Relaxed structures: AlVO4

In AlVO4, a fraction x of the V atoms was replaced by As. Every composition used one cell of 12 atoms with 2 of these sites, and the atoms and the lattice relaxed.

AlVO4 (Fd-3m), relaxed in PBEsol+U (Quantum ESPRESSO):
{"group": "Fd-3m", "origin": 2, "cell": {"a": 8.078}, "sites": [["Al", "8a", 0.125, 0.125, 0.125], ["O", "32e", 0.0024, 0.0024, 0.7476], ["V", "8b", 0.125, 0.125, 0.625]]}

Al2VAsO8 (F-43m), relaxed in PBEsol (our DFT code):
{"group": "F-43m", "cell": {"a": 8.015}, "sites": [["Al", "4a", 0, 0, 0], ["Al", "4d", 0.25, 0.25, 0.75], ["As", "4b", 0, 0, 0.5], ["O", "16e", 0.1218, 0.1218, 0.6218], ["O", "16e", 0.1273, 0.1273, 0.1273], ["V", "4c", 0.25, 0.25, 0.25]]}

Al2VAsO8 (F-43m), relaxed in r2SCAN (our DFT code):
{"group": "F-43m", "cell": {"a": 8.001}, "sites": [["Al", "4a", 0, 0, 0], ["Al", "4d", 0.25, 0.25, 0.75], ["As", "4b", 0, 0, 0.5], ["O", "16e", 0.1215, 0.1215, 0.6215], ["O", "16e", 0.1271, 0.1271, 0.1271], ["V", "4c", 0.25, 0.25, 0.25]]}

Al2VAsO8 (F-43m), relaxed in PBEsol+U (Quantum ESPRESSO):
{"group": "F-43m", "cell": {"a": 8.043}, "sites": [["Al", "4a", 0, 0, 0], ["Al", "4d", 0.25, 0.25, 0.75], ["As", "4b", 0, 0, 0.5], ["O", "16e", 0.1225, 0.1225, 0.6225], ["O", "16e", 0.1273, 0.1273, 0.1273], ["V", "4c", 0.25, 0.25, 0.25]]}

Al2VAsO8 (F-43m), relaxed in AM05 (SIESTA):
{"group": "F-43m", "cell": {"a": 8.057}, "sites": [["Al", "4a", 0, 0, 0], ["Al", "4d", 0.25, 0.25, 0.75], ["As", "4b", 0, 0, 0.5], ["O", "16e", 0.1222, 0.1222, 0.6222], ["O", "16e", 0.1276, 0.1276, 0.1276], ["V", "4c", 0.25, 0.25, 0.25]]}

AlAsO4 (Fd-3m), relaxed in PBEsol (our DFT code):
{"group": "Fd-3m", "origin": 2, "cell": {"a": 7.962}, "sites": [["Al", "8b", 0.125, 0.125, 0.625], ["As", "8a", 0.125, 0.125, 0.125], ["O", "32e", 0.003, 0.003, 0.247]]}

AlAsO4 (Fd-3m), relaxed in r2SCAN (our DFT code):
{"group": "Fd-3m", "origin": 2, "cell": {"a": 7.94}, "sites": [["Al", "8a", 0.125, 0.125, 0.125], ["As", "8b", 0.125, 0.125, 0.625], ["O", "32e", 0.0032, 0.0032, 0.7468]]}

AlAsO4 (Fd-3m), relaxed in AM05 (SIESTA):
{"group": "Fd-3m", "origin": 2, "cell": {"a": 8.023}, "sites": [["Al", "8a", 0.125, 0.125, 0.125], ["As", "8b", 0.125, 0.125, 0.625], ["O", "32e", 0.0028, 0.0028, 0.7472]]}
